Crystal record: NbSn3Se8 (Pm)

NbSn3Se8 was derived from NbW3Te8 (Pm; itself made from WTe2 by substitution) by replacing W by Mo, then replacing Te by Se, then replacing Mo by Sn.

Method
The geometry is from PBE+D3(BJ) (420 eV cutoff) under symmetry constraints. Values from r2SCAN+rVV10 follow a separate relaxation.

Computing times, on virtual CPUs of a shared Intel Xeon (Granite Rapids) server
Method | k-points | One run
PBE+D3(BJ) | 5×9×3 | 4.2 min on 2 CPUs
r2SCAN+rVV10 | 5×9×3 | 2.6 min on 4 CPUs
One run is the wall time to compute the 12-atom cell from scratch, at fixed geometry with those k-points, plus any analysis of its bands, orbitals and charges, which differs between methods.

The density of states is a broadened average over interpolated bands, and can be 20% or more from the value at the Fermi level itself.

Structure
data_NbSn3Se8
_symmetry_space_group_name_H-M 'Pm'
_symmetry_Int_Tables_number 6
_cell_length_a 6.691
_cell_length_b 3.751
_cell_length_c 12.249
_cell_angle_alpha 90
_cell_angle_beta 100.65
_cell_angle_gamma 90
loop_
_atom_site_label
_atom_site_fract_x
_atom_site_fract_y
_atom_site_fract_z
Nb1 0.0011 0.5 0.4901
Se1 0.1236 0.5 0.8741
Se2 0.7875 0 0.3779
Se3 0.2801 0.5 0.3822
Se4 0.6186 0 0.874
Se5 0.1838 0 0.6304
Se6 0.8763 0.5 0.1396
Se7 0.3741 0 0.142
Se8 0.7522 0.5 0.64
Sn1 0.9975 0 0.0058
Sn2 0.4988 0.5 0.0086
Sn3 0.5064 0 0.5259

Properties
Method | Formation energy (eV/atom) | Volume per atom (Å³) | Density of states within 0.4 eV of E_F (states/eV per atom)
PBE+D3(BJ) | −0.440 | 25.18 | 0.25
r2SCAN+rVV10 | −0.539 | 25.99 | 0.19

It has no band gap in PBE+D3(BJ), and the states at the Fermi level are mainly Nb d and Se p.